Relaxed structures: InAl3P2As2

In InAl3P2As2, one P atom in 8 (next to 3 Al and 1 In) was replaced by O or Sb. All runs used one cell of 32 atoms, in which the atoms and the lattice relaxed.

InAl3P2As2 (Cm), relaxed in HSE06:
{"group": "Cm", "cell": {"a": 13.305, "b": 4.017, "c": 6.962, "beta": 100.01}, "sites": [["Al", "2a", 0.2512, 0, 0.7453], ["Al", "2a", 0.2556, 0.5, 0.257], ["Al", "2a", 0.4958, 0, 0.4988], ["As", "2a", 0.1843, 0.5, 0.5612], ["As", "2a", 0.1981, 0, 0.0661], ["In", "2a", 0.4975, 0.5, 0.9995], ["P", "2a", 0.4313, 0, 0.7944], ["P", "2a", 0.4365, 0.5, 0.3277]]}

InAl3P2As2 (started in Cm), relaxed in r2SCAN+D3(BJ):
32
Lattice="5.4186 -1.9992 6.8264 6.6233 5.9981 -0.0004 -7.8273 1.9986 6.8266" pbc="T T T"
P 0.665 2 1.407
Al 2.993 1.999 1.739
As 3.655 3.998 2.996
Al -0.551 1.999 3.422
Al 6.072 3.999 3.422
P 0.033 0 4.586
P 6.656 2 4.586
P 0.033 3.999 4.586
Al 2.345 0 5.072
Al -4.278 1.999 5.072
Al 2.346 3.998 5.072
As 2.871 1.999 6.375
As -3.752 3.998 6.375
As 9.494 3.998 6.375
As 2.871 5.997 6.375
In -1.174 0 6.828
In -7.797 1.999 6.828
In 5.449 2 6.828
In -1.173 3.998 6.828
P -0.539 1.999 8.234
P 6.084 3.999 8.233
P -0.539 5.998 8.233
Al 1.789 1.999 8.566
Al 8.412 3.998 8.565
Al 1.789 5.997 8.566
As 2.45 -0.001 9.822
As -4.173 1.998 9.822
As 2.45 3.998 9.822
Al -1.756 1.999 10.249
Al 4.867 3.999 10.248
P -1.171 0 11.413
Al 1.141 3.998 11.898

Sb substituting for P (next to 3 Al and 1 In) in InAl3P2As2 (Cm), 1 in 8, relaxed in HSE06:
32
Lattice="5.4851 -2.0241 6.9074 6.6994 6.0725 0.0037 -7.9127 2.0231 6.899" pbc="T T T"
P 0.66 2.044 1.364
Al 2.995 2.01 1.748
As 3.65 4.022 3.006
Al -0.603 2.189 3.356
Al 6.086 3.879 3.368
Sb 0.026 0 4.643
P 6.746 1.983 4.647
P 0.04 4.088 4.641
Al -4.331 2.025 5.133
Al 2.375 4.047 5.132
Al 2.57 0.003 5.173
As -3.799 4.046 6.442
As 2.962 2.056 6.469
As 9.649 4.019 6.471
As 2.867 6.071 6.467
In 5.553 2.074 6.905
In -1.198 4.023 6.875
In -1.167 8.069 6.925
In 5.43 6.074 7.067
P -0.546 2.057 8.345
P -0.546 6.023 8.291
P 6.171 4.044 8.381
Al 1.797 2.041 8.649
Al 8.524 4.059 8.669
Al 1.789 6.056 8.679
As 2.444 0.032 9.916
As -4.174 2.018 9.902
As 2.493 4.046 9.936
Al -1.744 2.009 10.374
Al 4.938 4.065 10.395
P -1.177 0 11.559
Al 1.168 4.044 12.026

Sb substituting for P (next to 3 Al and 1 In) in InAl3P2As2 (Cm), 1 in 8, relaxed in PBEsol (doubtful: it relaxed to a cell whose proportions differ from the given one's by over 8%):
32
Lattice="5.4727 -2.0207 6.8898 6.6861 6.0618 0.0021 -7.8986 2.0195 6.8844" pbc="T T T"
P 0.655 2.039 1.356
Al 2.986 2.006 1.744
As 3.639 4.016 2.998
Al -0.606 2.189 3.346
Al 6.069 3.869 3.358
Sb 0.026 0 4.63
P 6.731 1.979 4.637
P 0.039 4.081 4.633
Al -4.322 2.021 5.124
Al 2.372 4.039 5.12
Al 2.572 0.003 5.16
As -3.794 4.04 6.428
As 2.958 2.053 6.454
As 9.628 4.011 6.452
As 2.86 6.06 6.453
In 5.544 2.073 6.888
In -1.199 4.015 6.857
In -1.167 8.052 6.908
In 5.417 6.063 7.05
P -0.548 2.055 8.324
P -0.547 6.01 8.27
P 6.158 4.037 8.361
Al 1.792 2.038 8.627
Al 8.508 4.053 8.646
Al 1.784 6.044 8.66
As 2.434 0.033 9.893
As -4.166 2.014 9.876
As 2.488 4.037 9.911
Al -1.743 2.004 10.352
Al 4.925 4.058 10.373
P -1.178 0 11.535
Al 1.164 4.037 11.995

Sb substituting for P (next to 3 Al and 1 In) in InAl3P2As2 (Cm), 1 in 8, relaxed in r2SCAN:
32
Lattice="5.4859 -2.0241 6.9087 6.7001 6.0722 0.0039 -7.9134 2.0231 6.8999" pbc="T T T"
P 0.662 2.044 1.366
Al 2.997 2.01 1.749
As 3.65 4.021 3.007
Al -0.606 2.19 3.356
Al 6.084 3.878 3.369
Sb 0.027 0 4.642
P 6.748 1.982 4.646
P 0.041 4.088 4.639
Al -4.33 2.025 5.134
Al 2.377 4.047 5.133
Al 2.573 0.003 5.176
As -3.801 4.045 6.442
As 2.96 2.057 6.47
As 9.647 4.019 6.472
As 2.864 6.071 6.467
In 5.554 2.075 6.906
In -1.199 4.022 6.875
In -1.168 8.068 6.925
In 5.429 6.074 7.067
P -0.544 2.057 8.35
P -0.544 6.022 8.296
P 6.174 4.044 8.386
Al 1.8 2.042 8.651
Al 8.527 4.059 8.671
Al 1.792 6.056 8.68
As 2.444 0.033 9.917
As -4.175 2.017 9.904
As 2.493 4.046 9.938
Al -1.747 2.009 10.375
Al 4.936 4.065 10.397
P -1.176 0 11.559
Al 1.17 4.044 12.029

Sb substituting for P (next to 3 Al and 1 In) in InAl3P2As2 (Cm), 1 in 8, relaxed in r2SCAN+D3(BJ):
32
Lattice="5.4613 -2.015 6.8775 6.6703 6.0451 0.0037 -7.8783 2.014 6.869" pbc="T T T"
P 0.658 2.034 1.359
Al 2.984 2 1.741
As 3.633 4.003 2.993
Al -0.605 2.181 3.34
Al 6.056 3.86 3.353
Sb 0.027 0 4.621
P 6.718 1.973 4.625
P 0.041 4.07 4.619
Al -4.31 2.016 5.111
Al 2.367 4.029 5.11
Al 2.564 0.003 5.152
As 2.947 2.048 6.441
As -3.786 4.027 6.413
As 9.604 4 6.443
As 2.85 6.044 6.438
In -1.195 4.003 6.842
In 5.53 2.067 6.874
In -1.163 8.031 6.894
In 5.403 6.047 7.036
P -0.541 2.049 8.313
P 6.147 4.026 8.35
P -0.541 5.994 8.258
Al 1.793 2.033 8.612
Al 8.49 4.041 8.632
Al 1.784 6.029 8.642
As 2.432 0.032 9.873
As -4.155 2.008 9.858
As 2.483 4.028 9.893
Al -1.74 1.999 10.33
Al 4.913 4.047 10.352
P -1.171 0 11.507
Al 1.165 4.026 11.974
